Relaxed structures: MgSb2O6

One point defect at a time was put into MgSb2O6: O vacancy (site 1 of 2); O vacancy (site 2 of 2); O interstitial. The perfect cell has 36 atoms. Its lattice was held, and the atoms relaxed.

A neutral O vacancy (site 1 of 2) in MgSb2O6 (P42/mnm), 36-atom cell, relaxed in r2SCAN:
35
Lattice="-4.6675 4.6675 0 -4.6675 -4.6675 0 4.6675 0 9.2645" pbc="T T T"
O -3.231 -3.231 0
O -1.459 -1.459 0.001
Mg -0.013 -0.013 0.001
Mg -4.597 0.07 0.018
O -6.046 -1.378 0.087
Sb -2.35 -2.35 1.545
Sb -2.323 2.345 1.529
O -3.715 -0.907 1.607
O -0.952 0.896 1.6
O -5.574 0.953 1.607
O -3.772 3.716 1.6
O -3.303 -3.303 3.009
O -3.255 1.413 3.031
O -6.069 -1.401 3.055
O -1.449 -1.449 3.068
Sb -4.66 0.007 3.088
Sb -0.047 -0.047 3.072
Mg -2.444 -2.444 4.571
O 0.838 -0.932 4.639
O -0.932 0.838 4.639
Mg -2.345 2.322 4.627
O -3.759 -0.879 4.653
O -5.547 0.909 4.653
Sb -4.677 -0.01 6.207
Sb 0.041 0.041 6.205
O -3.262 1.406 6.226
O 1.413 1.413 6.2
O -1.421 3.247 6.214
Sb -2.168 -2.168 7.644
O -0.915 -3.768 7.675
O -3.768 -0.915 7.675
O 0.914 -0.943 7.687
O -0.943 0.914 7.687
Sb -2.34 2.327 7.709
O 1.525 1.525 9.182

A neutral O vacancy (site 1 of 2) in MgSb2O6 (P42/mnm), 36-atom cell, relaxed in PBEsol:
35
Lattice="-4.6795 4.6795 0 -4.6795 -4.6795 0 4.6795 0 9.3104" pbc="T T T"
Mg -0.015 -0.015 -0.001
Mg -4.605 0.075 0.018
O -6.054 -1.374 0.101
Sb -2.358 -2.358 1.55
Sb -2.328 2.351 1.539
O -3.725 -0.903 1.609
O -0.954 0.891 1.6
O -5.582 0.954 1.609
O -3.788 3.726 1.6
O -3.31 -3.31 3.028
O -1.459 -1.459 3.088
O -6.088 -1.409 3.08
Sb -4.672 0.007 3.106
Sb -0.049 -0.049 3.086
O -3.259 1.421 3.054
Mg -2.447 -2.447 4.589
O -3.764 -0.883 4.678
O 0.838 -0.941 4.661
O -0.941 0.838 4.661
O -5.563 0.915 4.678
Mg -2.353 2.327 4.651
Sb -4.691 -0.011 6.24
Sb 0.062 0.062 6.227
O -3.268 1.411 6.248
O 1.432 1.432 6.225
O -1.431 3.249 6.238
O -0.918 -3.786 7.72
Sb -2.161 -2.161 7.693
O 0.898 -0.951 7.725
O -3.786 -0.918 7.72
O -0.951 0.898 7.725
Sb -2.349 2.33 7.746
O 1.531 1.531 9.226
O -3.244 1.435 9.308
O -1.463 3.216 9.308

A neutral O vacancy (site 2 of 2) in MgSb2O6 (P42/mnm), 36-atom cell, relaxed in r2SCAN:
{"group": "Imm2", "cell": {"a": 6.601, "b": 18.529, "c": 6.601}, "sites": [["Mg", "2a", 0, 0, 0.9871], ["Mg", "2b", 0, 0.5, 0.0034], ["Mg", "4d", 0, 0.2493, 0.5012], ["O", "2a", 0, 0, 0.6936], ["O", "2b", 0, 0.5, 0.3128], ["O", "2b", 0, 0.5, 0.6927], ["O", "4d", 0, 0.1611, 0.6959], ["O", "4d", 0, 0.1658, 0.2985], ["O", "4d", 0, 0.3355, 0.6979], ["O", "4d", 0, 0.3366, 0.303], ["O", "8e", 0.19, 0.2498, 0.9975], ["O", "8e", 0.1962, 0.4142, 0.9995], ["O", "8e", 0.197, 0.0845, 0.0095], ["Sb", "4d", 0, 0.0814, 0.4907], ["Sb", "4d", 0, 0.1659, 0.9975], ["Sb", "4d", 0, 0.3337, 0.9999], ["Sb", "4d", 0, 0.4162, 0.5027]]}

A neutral O vacancy (site 2 of 2) in MgSb2O6 (P42/mnm), 36-atom cell, relaxed in PBEsol:
{"group": "Imm2", "cell": {"a": 6.618, "b": 18.621, "c": 6.618}, "sites": [["Mg", "2a", 0, 0, 0.9863], ["Mg", "2b", 0, 0.5, 0.0035], ["Mg", "4d", 0, 0.2495, 0.5014], ["O", "2a", 0, 0, 0.6923], ["O", "2b", 0, 0.5, 0.3123], ["O", "2b", 0, 0.5, 0.6934], ["O", "4d", 0, 0.1617, 0.6951], ["O", "4d", 0, 0.1665, 0.2991], ["O", "4d", 0, 0.3352, 0.697], ["O", "4d", 0, 0.3363, 0.3038], ["O", "8e", 0.1906, 0.2498, 0.9971], ["O", "8e", 0.1955, 0.4145, 0.9994], ["O", "8e", 0.1961, 0.0841, 0.0105], ["Sb", "4d", 0, 0.0819, 0.4906], ["Sb", "4d", 0, 0.166, 0.9976], ["Sb", "4d", 0, 0.3336, 0.9998], ["Sb", "4d", 0, 0.4163, 0.5029]]}

A neutral O interstitial in MgSb2O6 (P42/mnm), 36-atom cell, relaxed in r2SCAN:
37
Lattice="-4.6675 4.6675 0 -4.6675 -4.6675 0 4.6675 0 9.2645" pbc="T T T"
O -6.13 -1.455 0.015
O -1.49 -1.481 0.013
Mg -4.689 -0.008 0.05
Sb -2.413 -2.399 1.534
O -0.946 0.942 1.5
Sb -2.394 2.32 1.538
O -3.81 3.696 1.498
O -3.848 -1.028 1.578
O -5.616 0.911 1.621
Sb -0.112 -0.029 2.95
O -3.307 -3.359 3.03
O -6.122 -1.459 3.042
O -1.558 -1.401 2.97
O -3.172 1.216 2.975
Sb -4.691 -0.061 3.075
O 0.599 -1.424 4.153
Mg -2.345 -2.376 4.628
O -3.793 -0.929 4.628
O -5.564 0.843 4.628
O -0.829 0.775 4.628
Mg -2.268 2.214 4.628
O 1.369 -0.654 5.101
O -1.362 -1.414 6.226
Sb -4.661 -0.03 6.18
O -3.263 1.401 6.213
Sb -0.025 0.057 6.306
O 1.348 1.503 6.286
O -1.271 3.119 6.281
O -0.965 -3.772 7.635
Sb -2.323 -2.309 7.721
O -3.694 -0.873 7.677
Sb -2.374 2.34 7.718
O 0.917 -0.911 7.758
O -0.997 0.892 7.755
O -3.266 1.408 9.241
O 1.427 1.436 9.242
Mg -0.046 4.635 9.205

A neutral O interstitial in MgSb2O6 (P42/mnm), 36-atom cell, relaxed in PBEsol:
37
Lattice="-4.6795 4.6795 0 -4.6795 -4.6795 0 4.6795 0 9.3104" pbc="T T T"
O -6.142 -1.457 0.015
O -1.493 -1.483 0.013
Mg -4.701 -0.006 0.052
Sb -2.419 -2.405 1.541
O -0.944 0.945 1.499
Sb -2.401 2.328 1.545
O -3.825 3.71 1.497
O -3.863 -1.028 1.581
O -5.624 0.913 1.623
O -1.565 -1.409 2.993
Sb -0.113 -0.026 2.963
O -3.169 1.219 2.999
O -3.31 -3.363 3.052
O -6.142 -1.464 3.064
Sb -4.702 -0.061 3.092
O 0.602 -1.425 4.178
Mg -2.351 -2.383 4.651
O -3.8 -0.934 4.65
O -5.581 0.847 4.651
O -0.834 0.779 4.65
Mg -2.27 2.215 4.651
O 1.371 -0.656 5.124
O -1.371 -1.423 6.249
Sb -4.673 -0.032 6.209
O -3.269 1.408 6.237
Sb -0.028 0.059 6.338
O 1.354 1.512 6.308
O -1.273 3.114 6.302
O -0.968 -3.79 7.678
O -3.706 -0.871 7.721
Sb -2.329 -2.315 7.76
O 0.915 -0.909 7.804
O -0.999 0.89 7.803
Sb -2.383 2.347 7.757
Mg -0.049 4.647 9.25
O -3.278 1.409 9.286
O 1.429 1.438 9.288
